Co2Al2O5 (P63/mmc)

The starting structure is that of Zn2InGaO5 (P63/mmc), with Zn replaced by Co, Ga replaced by Al, and In replaced by Al.

Method
VASP relaxed the atoms and the lattice in PBE+U, with PBE PAW potentials (O, Al, Co), a 520 eV cutoff, Gaussian smearing of 0.05 eV, U = 3.32 eV on Co d and 9×9×1 k-points along the computed cell's own vectors. r2SCAN was run once at that geometry, with no U, from the same starting spins. The spins are collinear and spin–orbit coupling is left out, so no moment has an orbital part. An atom's moment is the part within a sphere round it, so the atoms' moments needn't add up to the cell's. In a test, such moments on V to Ni lay typically 0.2 to 0.4 μB from measured ordered moments. In a test, a search of spin orders like the one below ended with antiparallel spins for three in four known antiferromagnets, and with parallel ones for seven in eight ferromagnets.

Computing times, on virtual CPUs of a shared Intel Xeon server
Method | k-points | Work | Runs | Total CPU time
PBE+U (VASP) | 9×9×1 | 1 cell of 18 atoms, relaxed | 6 | 32 min
r2SCAN (VASP) | 9×9×1 | 1 cell of 18 atoms, fixed geometry | 1 | 15 min
A total includes any relaxation, mostly from another method's geometry, and further runs for band edges, spin states, other properties or references, whose cells and meshes can differ.

The PBE+U formation energy is against the pure elements, each relaxed by the same method but with no U on Co. It includes the fitted corrections of Wang et al. (2021) that the Materials Project uses: −0.687 eV for each O and −1.638 eV for each Co. In a test on known compounds, such values lay typically 0.05 eV per atom from measured enthalpies, and over 0.18 in one case of ten. It doesn't show whether the crystal is stable against other compounds.

Results
Property | Method and value
Net spin moment of the 18-atom cell | PBE+U gives 0.00 μB, r2SCAN gives 0.00 μB
Formation energy | PBE+U gives −2.394 eV/atom
Volume | PBE+U gives 10.53 Å³ per atom

In PBE+U the state given has antiparallel spins that cancel, and a gap at the computed k-points. Its spins started with sizes of 4 μB on Co. The crystal was first relaxed from a start with parallel spins, and two other patterns of signs were then tried at that geometry. The lower lay 2 meV per atom of Co below the first state, so it was relaxed in its turn and is the one given. The first had parallel spins, with a net moment of 12.00 μB for this cell. So small a difference leaves the true order open. The relaxation kept the symmetry of the atoms and their starting spins. Any distortions of under 0.02 Å were then averaged out.

Structure
The crystal is hexagonal (P63/mmc). Its 18-atom cell in POSCAR format:
Co2Al2O5
1.0
3.1249 0 0
-1.5624 2.7062 0
0 0 22.4139
O Al Co
10 4 4
Direct
0.3333 0.6667 0.5412
0 0 0.6643
0.3333 0.6667 0.75
0 0 0.8357
0.3333 0.6667 0.9588
0.6667 0.3333 0.0412
0 0 0.1643
0.6667 0.3333 0.25
0 0 0.3357
0.6667 0.3333 0.4588
0 0 0.75
0 0 0.25
0 0 0.5
0 0 0
0.3333 0.6667 0.6304
0.3333 0.6667 0.8696
0.6667 0.3333 0.1304
0.6667 0.3333 0.3696

Spin moments in μB, in the same order of atoms:
PBE+U: 0.03 0.15 0.00 −0.15 −0.03 0.03 0.15 0.00 −0.15 −0.03 0.00 0.00 0.00 0.00 2.68 −2.68 2.68 −2.68
r2SCAN: 0.04 0.20 0.00 −0.20 −0.04 0.04 0.20 0.00 −0.20 −0.04 0.00 0.00 0.00 0.00 2.61 −2.61 2.61 −2.61